Relaxed structures: WMoSi2C4

The Si and W atoms of WMoSi2C4 were arranged in different patterns on the sites that they share. All patterns used one cell of 16 atoms with 6 of these sites, and the atoms and the lattice relaxed.

WMoSi2C4 (P3m1), P3m1 order with 20% unlike pairs, relaxed in PBEsol (GPAW):
{"group": "P3m1", "cell": {"a": 3.092, "c": 11.016}, "sites": [["C", "1a", 0, 0, 0.0172], ["C", "1a", 0, 0, 0.4728], ["C", "1b", "1/3", "2/3", 0.7436], ["C", "1c", "2/3", "1/3", 0.2471], ["Mo", "1b", "1/3", "2/3", 0.566], ["Si", "1a", 0, 0, 0.3017], ["Si", "1c", "2/3", "1/3", 0.0728], ["W", "1a", 0, 0, 0.8268]]}

WMoSi2C4 (P3m1), P3m1 order with 40% unlike pairs, relaxed in PBEsol (GPAW):
{"group": "P3m1", "cell": {"a": 3.09, "c": 11.146}, "sites": [["C", "1a", 0, 0, 0.741], ["C", "1b", "1/3", "2/3", 0.2409], ["C", "1c", "2/3", "1/3", 0.0151], ["C", "1c", "2/3", "1/3", 0.5148], ["Mo", "1b", "1/3", "2/3", 0.431], ["Si", "1c", "2/3", "1/3", 0.1906], ["Si", "1c", "2/3", "1/3", 0.6882], ["W", "1a", 0, 0, 0.9303]]}

WMoSi2C4 (P3m1), P3m1 order with 30% unlike pairs, relaxed in PBEsol (GPAW):
{"group": "P3m1", "cell": {"a": 3.094, "c": 22.183}, "sites": [["C", "1a", 0, 0, 0.109], ["C", "1a", 0, 0, 0.6329], ["C", "1b", "1/3", "2/3", 0.2429], ["C", "1b", "1/3", "2/3", 0.4951], ["C", "1b", "1/3", "2/3", 0.7465], ["C", "1b", "1/3", "2/3", 0.996], ["C", "1c", "2/3", "1/3", 0.3816], ["C", "1c", "2/3", "1/3", 0.8821], ["Mo", "1c", "2/3", "1/3", 0.2855], ["Mo", "1c", "2/3", "1/3", 0.7878], ["Si", "1a", 0, 0, 0.0234], ["Si", "1b", "1/3", "2/3", 0.4059], ["Si", "1b", "1/3", "2/3", 0.659], ["Si", "1b", "1/3", "2/3", 0.9093], ["W", "1a", 0, 0, 0.5376], ["W", "1b", "1/3", "2/3", 0.1535]]}

WMoSi2C4 (P3m1), P3m1 order with 10% unlike pairs, relaxed in PBEsol (GPAW):
{"group": "P3m1", "cell": {"a": 3.092, "c": 22.095}, "sites": [["C", "1a", 0, 0, 0.1156], ["C", "1a", 0, 0, 0.6371], ["C", "1b", "1/3", "2/3", 0.0012], ["C", "1b", "1/3", "2/3", 0.2284], ["C", "1b", "1/3", "2/3", 0.4982], ["C", "1b", "1/3", "2/3", 0.7514], ["C", "1c", "2/3", "1/3", 0.3636], ["C", "1c", "2/3", "1/3", 0.887], ["Mo", "1c", "2/3", "1/3", 0.2746], ["Mo", "1c", "2/3", "1/3", 0.7925], ["Si", "1a", 0, 0, 0.0294], ["Si", "1b", "1/3", "2/3", 0.1434], ["Si", "1b", "1/3", "2/3", 0.663], ["Si", "1b", "1/3", "2/3", 0.9148], ["W", "1a", 0, 0, 0.5413], ["W", "1b", "1/3", "2/3", 0.4066]]}
